Relaxed structures: PtPdNi2Si4

A uniaxial stress strained PtPdNi2Si4 along [010]. Positive strain is tensile. Indices refer to the conventional cell of the ordered crystal (Pm). The atoms and the rest of the lattice relaxed, so that the only stress is the imposed one.

PtPdNi2Si4 (Pm), -0.75% uniaxial strain along [010], relaxed in PBE (VASP):
{"group": "Pm", "cell": {"a": 5.432, "b": 3.437, "c": 5.902, "beta": 90.05}, "sites": [["Ni", "1a", 0.0034, 0, 0.1931], ["Ni", "1b", 0.4964, 0.5, 0.6949], ["Pd", "1b", 0.9917, 0.5, 0.8144], ["Pt", "1a", 0.5078, 0, 0.3132], ["Si", "1a", 0.1796, 0, 0.5754], ["Si", "1a", 0.6706, 0, 0.9165], ["Si", "1b", 0.3212, 0.5, 0.0747], ["Si", "1b", 0.8294, 0.5, 0.4177]]}

PtPdNi2Si4 (Pm), +0.75% uniaxial strain along [010], relaxed in PBE (VASP):
{"group": "Pm", "cell": {"a": 5.405, "b": 3.489, "c": 5.864, "beta": 90.05}, "sites": [["Ni", "1a", 0.0033, 0, 0.1931], ["Ni", "1b", 0.4963, 0.5, 0.6945], ["Pd", "1b", 0.9916, 0.5, 0.8147], ["Pt", "1a", 0.5078, 0, 0.3132], ["Si", "1a", 0.1791, 0, 0.5783], ["Si", "1a", 0.6705, 0, 0.9138], ["Si", "1b", 0.3221, 0.5, 0.0771], ["Si", "1b", 0.8292, 0.5, 0.4153]]}

PtPdNi2Si4 (Pm), +1.5% uniaxial strain along [010], relaxed in PBE (VASP):
{"group": "Pm", "cell": {"a": 5.391, "b": 3.514, "c": 5.845, "beta": 90.04}, "sites": [["Ni", "1a", 0.0033, 0, 0.1932], ["Ni", "1b", 0.4963, 0.5, 0.6943], ["Pd", "1b", 0.9916, 0.5, 0.8147], ["Pt", "1a", 0.5078, 0, 0.3132], ["Si", "1a", 0.1789, 0, 0.5797], ["Si", "1a", 0.6705, 0, 0.9124], ["Si", "1b", 0.3226, 0.5, 0.0784], ["Si", "1b", 0.8291, 0.5, 0.4141]]}

PtPdNi2Si4 (Pm), +1.5% uniaxial strain along [010], other dimensions held, relaxed in PBE (VASP):
{"group": "Pm", "cell": {"a": 5.418, "b": 3.514, "c": 5.884, "beta": 90.05}, "sites": [["Ni", "1a", 0.0024, 0, 0.1938], ["Ni", "1b", 0.4971, 0.5, 0.695], ["Pd", "1b", 0.9926, 0.5, 0.814], ["Pt", "1a", 0.5069, 0, 0.3124], ["Si", "1a", 0.1796, 0, 0.5786], ["Si", "1a", 0.6715, 0, 0.9135], ["Si", "1b", 0.322, 0.5, 0.0777], ["Si", "1b", 0.8279, 0.5, 0.415]]}
